Relaxed structures: In2GaAlAs4

One point defect at a time was put into In2GaAlAs4: Ga-on-Al antisite; In interstitial. The perfect cell has 40 atoms. Its lattice was held, and the atoms relaxed.

A neutral Ga-on-Al antisite in In2GaAlAs4 (I-42m), 40-atom cell, relaxed in r2SCAN:
{"group": "I-4", "cell": {"a": 13.136, "c": 11.826}, "sites": [["Al", "8g", 0.1, 0.3001, 0.9999], ["As", "8g", 0.05, 0.1499, 0.6151], ["As", "8g", 0.05, 0.65, 0.8854], ["As", "8g", 0.0501, 0.1502, 0.1145], ["As", "8g", 0.0501, 0.65, 0.3854], ["As", "8g", 0.2499, 0.2501, 0.8854], ["Ga", "2a", 0, 0, 0], ["Ga", "2b", 0, 0, 0.5], ["Ga", "8g", 0.0999, 0.2997, 0.4999], ["In", "2c", 0, 0.5, 0.25], ["In", "2d", 0, 0.5, 0.75], ["In", "8g", 0.0999, 0.7999, 0.2499], ["In", "8g", 0.1002, 0.8, 0.7501]]}

A neutral Ga-on-Al antisite in In2GaAlAs4 (I-42m), 40-atom cell, relaxed in PBEsol:
{"group": "I-4", "cell": {"a": 13.113, "c": 11.783}, "sites": [["Al", "8g", 0.0999, 0.3001, 0.9999], ["As", "8g", 0.0499, 0.65, 0.3852], ["As", "8g", 0.05, 0.1499, 0.6152], ["As", "8g", 0.05, 0.15, 0.1146], ["As", "8g", 0.0503, 0.6499, 0.8852], ["As", "8g", 0.2499, 0.75, 0.6148], ["Ga", "2a", 0, 0, 0], ["Ga", "2b", 0, 0, 0.5], ["Ga", "8g", 0.0999, 0.2996, 0.4999], ["In", "2c", 0, 0.5, 0.25], ["In", "2d", 0, 0.5, 0.75], ["In", "8g", 0.0999, 0.7999, 0.2499], ["In", "8g", 0.1001, 0.8, 0.7501]]}

A neutral In interstitial in In2GaAlAs4 (I-42m), 40-atom cell, relaxed in r2SCAN:
41
Lattice="-2.9374 -8.8122 5.9131 8.8122 -2.9374 5.9131 -8.8122 2.9374 5.9131" pbc="T T T"
In 0.049 -2.927 2.942
In -2.887 0.03 2.971
As -1.377 -4.473 4.498
As 1.49 -1.45 4.543
As -4.461 -1.359 4.521
Al 0.004 -5.904 5.921
Ga 2.943 -2.9 5.908
Ga -2.919 -8.797 5.978
Al -5.831 0.074 5.965
In -2.75 -2.753 6.118
As 1.368 -4.3 7.199
As -1.461 -7.309 7.307
As 7.363 -4.398 7.304
As 4.394 -1.487 7.315
As -7.266 -1.425 7.285
As -4.449 -4.433 7.425
As -1.237 -1.208 7.503
In 2.823 -5.736 8.741
In 0.011 -8.78 8.875
In -2.904 -5.884 8.949
In -5.893 -2.892 8.955
In 0.068 -2.895 8.99
In -2.952 0.093 8.981
Ga 4.467 -7.281 10.409
As -4.369 -7.353 10.522
As 1.479 -7.295 10.467
As -7.311 -4.407 10.531
As -1.454 -4.365 10.508
As -4.386 -1.449 10.521
As 4.444 -10.239 10.551
As 1.518 -1.415 10.555
Al -2.826 -8.755 11.817
Ga 0.079 -5.784 11.826
Al 2.885 -8.816 11.925
Ga -5.826 -5.866 11.86
Al -2.911 -2.906 11.863
As -1.29 -7.366 13.118
As -7.3 -7.305 13.227
As -4.373 -4.385 13.206
In -2.817 -6.019 14.667
In 0.053 -8.811 14.846

A neutral In interstitial in In2GaAlAs4 (I-42m), 40-atom cell, relaxed in PBEsol:
41
Lattice="-2.932 -8.7962 5.8915 8.7962 -2.932 5.8915 -8.7962 2.932 5.8915" pbc="T T T"
In 0.046 -2.928 2.93
In -2.882 0.02 2.967
As -1.402 -4.456 4.472
As 1.49 -1.453 4.517
As -4.452 -1.384 4.498
Al -0.012 -5.89 5.89
Ga 2.939 -2.89 5.886
Al -5.813 0.064 5.944
Ga -2.915 -8.779 5.956
In -2.736 -2.738 6.112
As 1.341 -4.269 7.157
As -1.465 -7.296 7.283
As 7.355 -4.388 7.279
As 4.391 -1.49 7.293
As -7.251 -1.429 7.262
As -4.431 -4.414 7.391
As -1.231 -1.188 7.494
In 2.79 -5.711 8.689
In 0.008 -8.761 8.84
In -2.906 -5.872 8.917
In -5.877 -2.891 8.924
In 0.061 -2.886 8.97
In -2.952 0.1 8.965
Ga 4.466 -7.255 10.34
As 1.487 -7.283 10.416
As 4.444 -10.21 10.511
As -4.369 -7.335 10.486
As -7.294 -4.398 10.496
As -1.454 -4.365 10.472
As -4.381 -1.45 10.489
As 1.519 -1.412 10.521
Al -2.819 -8.741 11.765
Ga -5.817 -5.853 11.83
Ga 0.092 -5.774 11.774
Al -2.906 -2.906 11.831
Al 2.885 -8.794 11.883
As -1.263 -7.369 13.057
As -7.287 -7.293 13.184
As -4.368 -4.38 13.182
In -2.799 -6.034 14.599
In 0.062 -8.801 14.798
